Relaxed structures: Al4NP2As

A uniaxial stress strained Al4NP2As along [001]. Positive strain is tensile. Indices refer to the conventional cell of the ordered crystal (Pmm2). On the tetragonal axes of the simpler crystal in which P and As aren't told apart, [001] is of the type <001>. The atoms and the rest of the lattice relaxed, so that the only stress is the imposed one.

Al4NP2As (Pmm2), relaxed in LDA (GPAW):
{"group": "Pmm2", "cell": {"a": 3.709, "b": 3.713, "c": 10.147}, "sites": [["Al", "1a", 0, 0, 0.0522], ["Al", "1a", 0, 0, 0.4816], ["Al", "1d", 0.5, 0.5, 0.2074], ["Al", "1d", 0.5, 0.5, 0.7589], ["As", "1c", 0.5, 0, 0.9049], ["N", "1b", 0, 0.5, 0.1304], ["P", "1b", 0, 0.5, 0.6202], ["P", "1c", 0.5, 0, 0.3444]]}

Al4NP2As (Pmm2), -1% uniaxial strain along [001], relaxed in r2SCAN (our DFT code):
{"group": "Pmm2", "cell": {"a": 3.741, "b": 3.744, "c": 10.187}, "sites": [["Al", "1a", 0, 0, 0.0505], ["Al", "1a", 0, 0, 0.4822], ["Al", "1d", 0.5, 0.5, 0.2088], ["Al", "1d", 0.5, 0.5, 0.7586], ["As", "1c", 0.5, 0, 0.904], ["N", "1b", 0, 0.5, 0.1303], ["P", "1b", 0, 0.5, 0.6203], ["P", "1c", 0.5, 0, 0.3454]]}

Al4NP2As (Pmm2), -1% uniaxial strain along [001], relaxed in PBEsol (VASP):
{"group": "Pmm2", "cell": {"a": 3.748, "b": 3.753, "c": 10.105}, "sites": [["Al", "1a", 0, 0, 0.0542], ["Al", "1a", 0, 0, 0.4809], ["Al", "1d", 0.5, 0.5, 0.206], ["Al", "1d", 0.5, 0.5, 0.7589], ["As", "1c", 0.5, 0, 0.9058], ["N", "1b", 0, 0.5, 0.1309], ["P", "1b", 0, 0.5, 0.6198], ["P", "1c", 0.5, 0, 0.3435]]}

Al4NP2As (Pmm2), -1% uniaxial strain along [001], relaxed in LDA (GPAW):
{"group": "Pmm2", "cell": {"a": 3.721, "b": 3.726, "c": 10.046}, "sites": [["Al", "1a", 0, 0, 0.0536], ["Al", "1a", 0, 0, 0.4811], ["Al", "1d", 0.5, 0.5, 0.2062], ["Al", "1d", 0.5, 0.5, 0.7592], ["As", "1c", 0.5, 0, 0.9057], ["N", "1b", 0, 0.5, 0.1306], ["P", "1b", 0, 0.5, 0.6201], ["P", "1c", 0.5, 0, 0.3436]]}

Al4NP2As (Pmm2), -0.5% uniaxial strain along [001], relaxed in r2SCAN (our DFT code):
{"group": "Pmm2", "cell": {"a": 3.735, "b": 3.738, "c": 10.238}, "sites": [["Al", "1a", 0, 0, 0.0499], ["Al", "1a", 0, 0, 0.4824], ["Al", "1d", 0.5, 0.5, 0.2093], ["Al", "1d", 0.5, 0.5, 0.7584], ["As", "1c", 0.5, 0, 0.9036], ["N", "1b", 0, 0.5, 0.1302], ["P", "1b", 0, 0.5, 0.6204], ["P", "1c", 0.5, 0, 0.3458]]}

Al4NP2As (Pmm2), -0.5% uniaxial strain along [001], relaxed in PBEsol (VASP):
{"group": "Pmm2", "cell": {"a": 3.742, "b": 3.747, "c": 10.156}, "sites": [["Al", "1a", 0, 0, 0.0535], ["Al", "1a", 0, 0, 0.4812], ["Al", "1d", 0.5, 0.5, 0.2067], ["Al", "1d", 0.5, 0.5, 0.7587], ["As", "1c", 0.5, 0, 0.9054], ["N", "1b", 0, 0.5, 0.1308], ["P", "1b", 0, 0.5, 0.6199], ["P", "1c", 0.5, 0, 0.3439]]}

Al4NP2As (Pmm2), -0.5% uniaxial strain along [001], relaxed in LDA (GPAW):
{"group": "Pmm2", "cell": {"a": 3.715, "b": 3.72, "c": 10.096}, "sites": [["Al", "1a", 0, 0, 0.0529], ["Al", "1a", 0, 0, 0.4814], ["Al", "1d", 0.5, 0.5, 0.2068], ["Al", "1d", 0.5, 0.5, 0.759], ["As", "1c", 0.5, 0, 0.9053], ["N", "1b", 0, 0.5, 0.1305], ["P", "1b", 0, 0.5, 0.6201], ["P", "1c", 0.5, 0, 0.344]]}

Al4NP2As (Pmm2), +0.5% uniaxial strain along [001], relaxed in r2SCAN (our DFT code):
{"group": "Pmm2", "cell": {"a": 3.724, "b": 3.726, "c": 10.341}, "sites": [["Al", "1a", 0, 0, 0.0487], ["Al", "1a", 0, 0, 0.4828], ["Al", "1d", 0.5, 0.5, 0.2103], ["Al", "1d", 0.5, 0.5, 0.7582], ["As", "1c", 0.5, 0, 0.903], ["N", "1b", 0, 0.5, 0.1301], ["P", "1b", 0, 0.5, 0.6205], ["P", "1c", 0.5, 0, 0.3465]]}

Al4NP2As (Pmm2), +0.5% uniaxial strain along [001], relaxed in PBEsol (VASP):
{"group": "Pmm2", "cell": {"a": 3.73, "b": 3.735, "c": 10.258}, "sites": [["Al", "1a", 0, 0, 0.0521], ["Al", "1a", 0, 0, 0.4816], ["Al", "1d", 0.5, 0.5, 0.2078], ["Al", "1d", 0.5, 0.5, 0.7584], ["As", "1c", 0.5, 0, 0.9046], ["N", "1b", 0, 0.5, 0.1307], ["P", "1b", 0, 0.5, 0.62], ["P", "1c", 0.5, 0, 0.3447]]}

Al4NP2As (Pmm2), +0.5% uniaxial strain along [001], relaxed in LDA (GPAW):
{"group": "Pmm2", "cell": {"a": 3.703, "b": 3.707, "c": 10.198}, "sites": [["Al", "1a", 0, 0, 0.0516], ["Al", "1a", 0, 0, 0.4818], ["Al", "1d", 0.5, 0.5, 0.2079], ["Al", "1d", 0.5, 0.5, 0.7587], ["As", "1c", 0.5, 0, 0.9045], ["N", "1b", 0, 0.5, 0.1304], ["P", "1b", 0, 0.5, 0.6202], ["P", "1c", 0.5, 0, 0.3448]]}

Al4NP2As (Pmm2), +1% uniaxial strain along [001], relaxed in r2SCAN (our DFT code):
{"group": "Pmm2", "cell": {"a": 3.718, "b": 3.721, "c": 10.393}, "sites": [["Al", "1a", 0, 0, 0.0482], ["Al", "1a", 0, 0, 0.483], ["Al", "1d", 0.5, 0.5, 0.2108], ["Al", "1d", 0.5, 0.5, 0.758], ["As", "1c", 0.5, 0, 0.9026], ["N", "1b", 0, 0.5, 0.13], ["P", "1b", 0, 0.5, 0.6205], ["P", "1c", 0.5, 0, 0.3468]]}

Al4NP2As (Pmm2), +1% uniaxial strain along [001], relaxed in PBEsol (VASP):
{"group": "Pmm2", "cell": {"a": 3.724, "b": 3.729, "c": 10.309}, "sites": [["Al", "1a", 0, 0, 0.0515], ["Al", "1a", 0, 0, 0.4818], ["Al", "1d", 0.5, 0.5, 0.2084], ["Al", "1d", 0.5, 0.5, 0.7583], ["As", "1c", 0.5, 0, 0.9042], ["N", "1b", 0, 0.5, 0.1306], ["P", "1b", 0, 0.5, 0.62], ["P", "1c", 0.5, 0, 0.3451]]}

Al4NP2As (Pmm2), +1% uniaxial strain along [001], relaxed in LDA (GPAW):
{"group": "Pmm2", "cell": {"a": 3.698, "b": 3.701, "c": 10.249}, "sites": [["Al", "1a", 0, 0, 0.0509], ["Al", "1a", 0, 0, 0.482], ["Al", "1d", 0.5, 0.5, 0.2085], ["Al", "1d", 0.5, 0.5, 0.7586], ["As", "1c", 0.5, 0, 0.9042], ["N", "1b", 0, 0.5, 0.1303], ["P", "1b", 0, 0.5, 0.6203], ["P", "1c", 0.5, 0, 0.3452]]}

Al4NP2As (Pmm2), +1% uniaxial strain along [001], other dimensions held, relaxed in r2SCAN (our DFT code):
{"group": "Pmm2", "cell": {"a": 3.729, "b": 3.732, "c": 10.393}, "sites": [["Al", "1a", 0, 0, 0.0482], ["Al", "1a", 0, 0, 0.4829], ["Al", "1d", 0.5, 0.5, 0.2108], ["Al", "1d", 0.5, 0.5, 0.758], ["As", "1c", 0.5, 0, 0.9027], ["N", "1b", 0, 0.5, 0.1301], ["P", "1b", 0, 0.5, 0.6205], ["P", "1c", 0.5, 0, 0.3468]]}

Al4NP2As (Pmm2), +1% uniaxial strain along [001], other dimensions held, relaxed in PBEsol (VASP):
{"group": "Pmm2", "cell": {"a": 3.736, "b": 3.741, "c": 10.309}, "sites": [["Al", "1a", 0, 0, 0.0515], ["Al", "1a", 0, 0, 0.4818], ["Al", "1d", 0.5, 0.5, 0.2084], ["Al", "1d", 0.5, 0.5, 0.7583], ["As", "1c", 0.5, 0, 0.9043], ["N", "1b", 0, 0.5, 0.1306], ["P", "1b", 0, 0.5, 0.62], ["P", "1c", 0.5, 0, 0.345]]}

Al4NP2As (Pmm2), +1% uniaxial strain along [001], other dimensions held, relaxed in LDA (GPAW):
{"group": "Pmm2", "cell": {"a": 3.709, "b": 3.713, "c": 10.249}, "sites": [["Al", "1a", 0, 0, 0.051], ["Al", "1a", 0, 0, 0.482], ["Al", "1d", 0.5, 0.5, 0.2085], ["Al", "1d", 0.5, 0.5, 0.7586], ["As", "1c", 0.5, 0, 0.9042], ["N", "1b", 0, 0.5, 0.1303], ["P", "1b", 0, 0.5, 0.6202], ["P", "1c", 0.5, 0, 0.3452]]}
